Relaxed structures: Ti12NiAl3

One point defect at a time was put into Ti12NiAl3: Al vacancy (site 2 of 2); Ti vacancy (site 4 of 5). The perfect cell has 32 atoms. Its lattice was held, and the atoms relaxed.

Ti12NiAl3 (P4/mmm), relaxed in r2SCAN:
{"group": "P4/mmm", "cell": {"a": 4.005, "c": 16.111}, "sites": [["Al", "1d", 0.5, 0.5, 0.5], ["Al", "2h", 0.5, 0.5, 0.2454], ["Ni", "1c", 0.5, 0.5, 0], ["Ti", "1a", 0, 0, 0], ["Ti", "1b", 0, 0, 0.5], ["Ti", "2g", 0, 0, 0.2449], ["Ti", "4i", 0, 0.5, 0.1197], ["Ti", "4i", 0, 0.5, 0.3739]]}

Ti12NiAl3 (P4/mmm), relaxed in PBEsol:
{"group": "P4/mmm", "cell": {"a": 3.97, "c": 15.942}, "sites": [["Al", "1d", 0.5, 0.5, 0.5], ["Al", "2h", 0.5, 0.5, 0.2455], ["Ni", "1c", 0.5, 0.5, 0], ["Ti", "1a", 0, 0, 0], ["Ti", "1b", 0, 0, 0.5], ["Ti", "2g", 0, 0, 0.2449], ["Ti", "4i", 0, 0.5, 0.1195], ["Ti", "4i", 0, 0.5, 0.3739]]}

A neutral Al vacancy (site 2 of 2) in Ti12NiAl3 (P4/mmm), 32-atom cell, relaxed in r2SCAN:
31
Lattice="-4.0051 4.0051 0 -4.0051 -4.0051 0 4.0051 0 16.111" pbc="T T T"
Ni -2.002 -1.992 0.075
Ti -7.531 0.046 0.132
Ti -4.483 0.046 0.132
Ti -2.002 -0.215 1.584
Ti -4.339 -1.937 1.849
Ti -3.67 2.068 1.849
Ti -2.002 -2.629 3.205
Ti -3.732 -0.129 3.821
Ti -0.273 -0.129 3.821
Al -2.002 2.08 3.998
Ti -3.94 -2.12 5.832
Ti -4.07 1.885 5.832
Ti -6.007 -0.07 5.991
Ti -2.002 -0.052 5.972
Al -2.002 -2.067 7.977
Ti -4.015 -0.064 7.98
Ti 0.011 -0.064 7.98
Al -2.002 1.925 7.966
Ti 2.003 -0.066 9.984
Ti 0 -2.07 10.056
Ti -2.002 -0.048 10.071
Ti 0.001 1.935 10.056
Al -2.002 -2.102 12.149
Ti -3.971 -0.042 12.135
Ti -0.034 -0.042 12.135
Al -2.002 2.011 12.13
Ti -2.002 -0.021 14.01
Ti 0.03 -2.035 14.213
Ti -0.029 1.97 14.213
Ti 2.003 -0.025 14.404
Ni 2.003 1.901 16.005

A neutral Al vacancy (site 2 of 2) in Ti12NiAl3 (P4/mmm), 32-atom cell, relaxed in PBEsol:
31
Lattice="-3.97 3.97 0 -3.97 -3.97 0 3.97 0 15.9424" pbc="T T T"
Ni -1.985 -1.975 0.103
Ti -7.472 0.035 0.137
Ti -4.438 0.035 0.137
Ti -1.985 -0.166 1.603
Ti -4.27 -1.92 1.829
Ti -3.67 2.05 1.829
Ti -1.985 -2.633 3.15
Ti -3.708 -0.109 3.778
Ti -0.261 -0.109 3.778
Al -1.985 2.077 3.938
Ti -3.905 -2.089 5.785
Ti -4.035 1.881 5.785
Ti -5.955 -0.051 5.923
Ti -1.985 -0.06 5.891
Al -1.985 -2.039 7.893
Ti -3.983 -0.062 7.889
Ti 0.014 -0.062 7.889
Al -1.985 1.907 7.874
Ti 0 -2.051 9.947
Ti 1.985 -0.065 9.879
Ti 0 1.919 9.947
Ti -1.985 -0.051 9.968
Al -1.985 -2.097 12.022
Ti -3.928 -0.049 12.003
Ti -0.042 -0.049 12.003
Al -1.985 1.995 12.002
Ti -1.985 -0.022 13.867
Ti 0.029 -2.028 14.069
Ti -0.029 1.942 14.069
Ti 1.985 -0.053 14.262
Ni 1.985 1.865 15.821

A neutral Ti vacancy (site 4 of 5) in Ti12NiAl3 (P4/mmm), 32-atom cell, relaxed in r2SCAN:
31
Lattice="-4.0051 4.0051 0 -4.0051 -4.0051 0 4.0051 0 16.111" pbc="T T T"
Ti -4.005 -3.53 0.143
Ti -4.005 -0.475 0.143
Ni -5.94 2.003 0.053
Ni -2.07 2.003 0.053
Ti -4.005 2.003 1.733
Ti -6.008 0 1.908
Ti -2.003 0 1.908
Al -1.983 -2.003 3.91
Ti -4.005 0.024 3.869
Ti 0 -0.024 3.869
Al -2.022 2.003 3.91
Ti -6.008 0 5.941
Ti -2.003 0 5.941
Ti -4.005 -2.003 6.021
Ti -4.005 2.003 5.994
Al -1.994 -2.003 8.028
Ti -4.005 -0.018 8.038
Ti 0 0.018 8.038
Al -2.011 2.003 8.028
Ti 0 2.003 10.045
Ti 0 -2.003 10.121
Ti -2.003 0 10.096
Ti 2.003 0 10.096
Al -2.057 -2.003 12.187
Ti -4.005 0.028 12.179
Ti 0 -0.028 12.179
Al -1.948 2.003 12.187
Ti 0 -2.003 14.043
Ti -2.003 0 14.262
Ti 2.003 0 14.262
Ti 0 2.003 14.446

A neutral Ti vacancy (site 4 of 5) in Ti12NiAl3 (P4/mmm), 32-atom cell, relaxed in PBEsol:
31
Lattice="-3.97 3.97 0 -3.97 -3.97 0 3.97 0 15.9424" pbc="T T T"
Ti -3.97 -3.504 0.147
Ti -3.97 -0.466 0.147
Ni -5.874 1.985 0.052
Ni -2.066 1.985 0.052
Ti -3.97 1.985 1.731
Ti -5.955 0 1.882
Ti -1.985 0 1.882
Ti -3.97 0.025 3.82
Ti 0 -0.025 3.82
Al -1.979 -1.985 3.863
Al -1.991 1.985 3.863
Ti -5.955 0 5.884
Ti -1.985 0 5.884
Ti -3.97 1.985 5.929
Ti -3.97 -1.985 5.958
Al -1.974 -1.985 7.944
Al -1.996 1.985 7.944
Ti -3.97 -0.017 7.95
Ti 0 0.017 7.95
Ti 0 1.985 9.94
Ti 0 -1.985 10.016
Ti -1.985 0 9.992
Ti 1.985 0 9.992
Ti -3.97 0.037 12.047
Ti 0 -0.037 12.047
Al -2.046 -1.985 12.06
Al -1.924 1.985 12.06
Ti 0 -1.985 13.901
Ti -1.985 0 14.117
Ti 1.985 0 14.117
Ti 0 1.985 14.297
